Al6NP5 (Pmm2)

Al6NP5 was derived from In6NP5 (Pmm2; itself made from InP by substitution) by replacing In by Al.

The geometry is from r2SCAN (our DFT code, 500 eV cutoff) under symmetry constraints. Single-point runs followed with G0W0@r2SCAN (VASP).

Computing times, on virtual CPUs of a shared AMD EPYC server
Method | k-points | One run
r2SCAN (our DFT code) | 7×2×5 | 63 s on 1 CPU
r2SCAN+D3(BJ)-ATM (our DFT code) | 7×2×5 | 30 s on 1 CPU
v2-sregTM (VASP) | 7×2×5 | not given
B3PW91 (VASP) | 4×1×3 | not given
HSE06 (VASP) | 4×1×3 | not given
G0W0@r2SCAN (VASP) | 3×1×2 | not given
evGW0@PBEsol (VASP) | 3×1×2 | not given
One run is the wall time to compute the 12-atom cell from scratch, at fixed geometry with those k-points, plus any analysis of its bands, orbitals and charges, which differs between methods.

The G0W0@r2SCAN k-mesh misses a band edge, which was reached by a step of 0.10 eV along the r2SCAN bands. The formation energy's elemental references include orthorhombic P. For the thermal conductivity, force constants were fitted to randomly displaced supercells, with k-meshes of their own, for the phonons' Boltzmann equation with three-phonon, four-phonon and isotope scattering. The crystal is perfect, ordered and at its 0 K volume, and conduction and scattering by electrons are left out. With r2SCAN or PBEsol, half of about 90 measured crystals came within a fifth and nine in ten within a factor of 2, not counting the softest and most anharmonic, for which no value is given. A random alloy can conduct several times less than an ordered one, and tens of times less if its masses differ widely. A learned potential lacks long-range dipole forces, and is typically 10 to 25% from DFT.

The crystal is orthorhombic (Pmm2). Its primitive cell in fractional coordinates:
a, b, c = 3.739, 11.349, 5.234 Å; α, β, γ = 90°, 90°, 90°
N 0.5 0 0.7377
P 0 0.1504 0.2464
P 0.5 0.3203 0.7489
P 0 0.5 0.2541
P 0.5 0.6797 0.7489
P 0 0.8496 0.2464
Al 0 0.6733 0.0149
Al 0.5 0.8627 0.5201
Al 0 0 0.9316
Al 0.5 0.1373 0.5201
Al 0 0.3267 0.0149
Al 0.5 0.5 0.5161

At 0 K, r2SCAN finds no imaginary vibration at the zone centre.

Method | Band gap (eV) | Formation energy (eV/atom) | Volume per atom (Å³) | Mean lattice thermal conductivity at 300 K (W/(m K))
r2SCAN | 0.77 | −0.761 | 18.51 | 23.1
G0W0@r2SCAN | 1.38 | n/a | n/a | n/a

In r2SCAN the gap is indirect; the valence edge is mainly P p. The self-consistent evGW0@PBEsol in the program VASP gives a band gap of 1.31 eV. PBEsol in our DFT code disagrees on the band gap, giving 0.27 eV. Local-orbital LDA in the program CP2K disagrees on the band gap, giving 0.30 eV.